Relaxed structures: InCu2Sn4

Biaxial strain was applied to InCu2Sn4 in the (11-20) plane. Positive strain is tensile. Indices refer to the conventional cell of the ordered crystal (R-3m). The atoms and the rest of the lattice relaxed, so that the only stress is the imposed one.

InCu2Sn4 (R-3m), relaxed in HSE12:
{"group": "R-3m", "cell": {"a": 4.517, "c": 27.5}, "sites": [["Cu", "6c", 0, 0, 0.0998], ["In", "3a", 0, 0, 0], ["Sn", "6c", 0, 0, 0.2017], ["Sn", "6c", 0, 0, 0.396]]}

InCu2Sn4 (R-3m), relaxed in HSE06:
{"group": "R-3m", "cell": {"a": 4.52, "c": 27.571}, "sites": [["Cu", "6c", 0, 0, 0.0999], ["In", "3a", 0, 0, 0], ["Sn", "6c", 0, 0, 0.2017], ["Sn", "6c", 0, 0, 0.3959]]}

InCu2Sn4 (R-3m), -2% biaxial strain in the (11-20) plane, relaxed in r2SCAN:
{"group": "C2/m", "cell": {"a": 7.583, "b": 4.572, "c": 9.457, "beta": 105.5}, "sites": [["Cu", "4i", 0.1001, 0, 0.2999], ["In", "2a", 0, 0, 0], ["Sn", "4i", 0.1014, 0.5, 0.8147], ["Sn", "4i", 0.205, 0, 0.6048]]}

InCu2Sn4 (R-3m), -2% biaxial strain in the (11-20) plane, relaxed in PBEsol:
{"group": "C2/m", "cell": {"a": 7.557, "b": 4.562, "c": 9.337, "beta": 105.65}, "sites": [["Cu", "4i", 0.1006, 0, 0.2998], ["In", "2a", 0, 0, 0], ["Sn", "4i", 0.1018, 0.5, 0.8168], ["Sn", "4i", 0.2048, 0, 0.6052]]}

InCu2Sn4 (R-3m), -2% biaxial strain in the (11-20) plane, relaxed in HSE12:
{"group": "C2/m", "cell": {"a": 7.668, "b": 4.619, "c": 9.338, "beta": 105.89}, "sites": [["Cu", "4i", 0.1009, 0, 0.2998], ["In", "2a", 0, 0, 0], ["Sn", "4i", 0.1, 0.5, 0.8142], ["Sn", "4i", 0.2047, 0, 0.6056]]}

InCu2Sn4 (R-3m), -1% biaxial strain in the (11-20) plane, relaxed in r2SCAN:
{"group": "C2/m", "cell": {"a": 7.661, "b": 4.518, "c": 9.553, "beta": 105.5}, "sites": [["Cu", "4i", 0.1, 0, 0.2999], ["In", "2a", 0, 0, 0], ["Sn", "4i", 0.1029, 0.5, 0.8137], ["Sn", "4i", 0.2034, 0, 0.6047]]}

InCu2Sn4 (R-3m), -1% biaxial strain in the (11-20) plane, relaxed in PBEsol:
{"group": "C2/m", "cell": {"a": 7.635, "b": 4.505, "c": 9.432, "beta": 105.65}, "sites": [["Cu", "4i", 0.1002, 0, 0.2997], ["In", "2a", 0, 0, 0], ["Sn", "4i", 0.1034, 0.5, 0.8157], ["Sn", "4i", 0.2033, 0, 0.6049]]}

InCu2Sn4 (R-3m), -1% biaxial strain in the (11-20) plane, relaxed in HSE12:
{"group": "C2/m", "cell": {"a": 7.746, "b": 4.565, "c": 9.433, "beta": 105.89}, "sites": [["Cu", "4i", 0.1003, 0, 0.2996], ["In", "2a", 0, 0, 0], ["Sn", "4i", 0.1023, 0.5, 0.8132], ["Sn", "4i", 0.203, 0, 0.6052]]}

InCu2Sn4 (R-3m), +1% biaxial strain in the (11-20) plane, relaxed in r2SCAN:
{"group": "C2/m", "cell": {"a": 7.816, "b": 4.422, "c": 9.746, "beta": 105.5}, "sites": [["Cu", "4i", 0.1, 0, 0.3001], ["In", "2a", 0, 0, 0], ["Sn", "4i", 0.1056, 0.5, 0.8117], ["Sn", "4i", 0.1995, 0, 0.6044]]}

InCu2Sn4 (R-3m), +1% biaxial strain in the (11-20) plane, relaxed in PBEsol:
{"group": "C2/m", "cell": {"a": 7.789, "b": 4.402, "c": 9.623, "beta": 105.65}, "sites": [["Cu", "4i", 0.0998, 0, 0.2998], ["In", "2a", 0, 0, 0], ["Sn", "4i", 0.1065, 0.5, 0.8139], ["Sn", "4i", 0.1995, 0, 0.6043]]}

InCu2Sn4 (R-3m), +1% biaxial strain in the (11-20) plane, relaxed in HSE12:
{"group": "C2/m", "cell": {"a": 7.903, "b": 4.46, "c": 9.624, "beta": 105.89}, "sites": [["Cu", "4i", 0.0996, 0, 0.2996], ["In", "2a", 0, 0, 0], ["Sn", "4i", 0.1062, 0.5, 0.8114], ["Sn", "4i", 0.1995, 0, 0.605]]}

InCu2Sn4 (R-3m), +2% biaxial strain in the (11-20) plane, relaxed in r2SCAN:
{"group": "C2/m", "cell": {"a": 7.893, "b": 4.379, "c": 9.843, "beta": 105.5}, "sites": [["Cu", "4i", 0.1, 0, 0.3002], ["In", "2a", 0, 0, 0], ["Sn", "4i", 0.1071, 0.5, 0.8107], ["Sn", "4i", 0.1975, 0, 0.6044]]}

InCu2Sn4 (R-3m), +2% biaxial strain in the (11-20) plane, relaxed in PBEsol:
{"group": "C2/m", "cell": {"a": 7.866, "b": 4.356, "c": 9.718, "beta": 105.65}, "sites": [["Cu", "4i", 0.0995, 0, 0.2998], ["In", "2a", 0, 0, 0], ["Sn", "4i", 0.1082, 0.5, 0.813], ["Sn", "4i", 0.1976, 0, 0.604]]}

InCu2Sn4 (R-3m), +2% biaxial strain in the (11-20) plane, relaxed in r2SCAN+SOC:
{"group": "C2/m", "cell": {"a": 7.888, "b": 4.374, "c": 9.845, "beta": 105.49}, "sites": [["Cu", "4i", 0.0999, 0, 0.3002], ["In", "2a", 0, 0, 0], ["Sn", "4i", 0.1073, 0.5, 0.811], ["Sn", "4i", 0.1976, 0, 0.6043]]}

InCu2Sn4 (R-3m), +2% biaxial strain in the (11-20) plane, relaxed in HSE12:
{"group": "C2/m", "cell": {"a": 7.981, "b": 4.4, "c": 9.719, "beta": 105.89}, "sites": [["Cu", "4i", 0.1002, 0, 0.2997], ["In", "2a", 0, 0, 0], ["Sn", "4i", 0.1092, 0.5, 0.8107], ["Sn", "4i", 0.1954, 0, 0.6055]]}

InCu2Sn4 (R-3m), +2% biaxial strain in the (11-20) plane, relaxed in HSE06:
{"group": "C2/m", "cell": {"a": 7.986, "b": 4.407, "c": 9.746, "beta": 105.85}, "sites": [["Cu", "4i", 0.0999, 0, 0.2998], ["In", "2a", 0, 0, 0], ["Sn", "4i", 0.1088, 0.5, 0.8109], ["Sn", "4i", 0.1961, 0, 0.6052]]}

InCu2Sn4 (R-3m), +2% biaxial strain in the (11-20) plane, other dimensions held, relaxed in r2SCAN:
{"group": "C2/m", "cell": {"a": 7.893, "b": 4.468, "c": 9.843, "beta": 105.5}, "sites": [["Cu", "4i", 0.1004, 0, 0.3011], ["In", "2a", 0, 0, 0], ["Sn", "4i", 0.1046, 0.5, 0.809], ["Sn", "4i", 0.1996, 0, 0.6049]]}

InCu2Sn4 (R-3m), +2% biaxial strain in the (11-20) plane, other dimensions held, relaxed in PBEsol:
{"group": "C2/m", "cell": {"a": 7.866, "b": 4.452, "c": 9.718, "beta": 105.65}, "sites": [["Cu", "4i", 0.1002, 0, 0.3007], ["In", "2a", 0, 0, 0], ["Sn", "4i", 0.1053, 0.5, 0.8111], ["Sn", "4i", 0.1996, 0, 0.6047]]}

InCu2Sn4 (R-3m), +2% biaxial strain in the (11-20) plane, other dimensions held, relaxed in HSE12:
{"group": "C2/m", "cell": {"a": 7.981, "b": 4.517, "c": 9.719, "beta": 105.89}, "sites": [["Cu", "4i", 0.1003, 0, 0.3007], ["In", "2a", 0, 0, 0], ["Sn", "4i", 0.1049, 0.5, 0.8083], ["Sn", "4i", 0.1996, 0, 0.6059]]}
